Relaxed structures: RhSn

Films of RhSn with (001) faces were cut to different thicknesses. Each has the bulk's composition, and bare surfaces. The in-plane lattice was held at the bulk's, and all atoms relaxed.

The (001) surface of RhSn (P213), 5.1 Å film, relaxed in r2SCAN (VASP):
8
Lattice="5.1599 0 0 0 5.1599 0 0 0 16.6385" pbc="T T F"
Sn 4.238 3.315 6.593
Rh 3.447 0.738 6.829
Sn 0.887 0.798 7.304
Rh 1.749 3.402 7.579
Rh 4.329 4.338 9.06
Sn 3.467 1.782 9.335
Rh 0.867 1.842 9.809
Sn 1.658 4.425 10.046

The (001) surface of RhSn (P213), 7.7 Å film, relaxed in r2SCAN (VASP):
12
Lattice="5.1599 0 0 0 5.1599 0 0 0 19.2037" pbc="T T F"
Sn 4.209 3.369 6.551
Rh 3.401 0.782 6.753
Sn 0.842 0.791 7.328
Rh 1.719 3.34 7.607
Rh 4.399 4.379 9.115
Sn 3.419 1.812 9.173
Sn 1.741 4.392 10.031
Rh 0.761 1.799 10.089
Rh 3.441 0.76 11.596
Sn 4.318 3.371 11.875
Rh 1.759 3.362 12.45
Sn 0.951 0.789 12.653

The (001) surface of RhSn (P213), 10.3 Å film, relaxed in r2SCAN (VASP):
16
Lattice="5.1599 0 0 0 5.1599 0 0 0 21.7689" pbc="T T F"
Sn 4.227 3.3 6.54
Rh 3.425 0.712 6.74
Sn 0.869 0.727 7.307
Rh 1.749 3.274 7.616
Rh 4.415 4.341 9.086
Sn 3.426 1.739 9.162
Sn 1.763 4.343 10.046
Rh 0.767 1.804 10.102
Rh 3.347 0.776 11.667
Sn 4.343 3.397 11.723
Sn 0.846 0.841 12.607
Rh 1.835 3.399 12.683
Rh 4.329 4.466 14.153
Sn 3.449 1.853 14.461
Rh 0.845 1.868 15.029
Sn 1.647 4.44 15.228
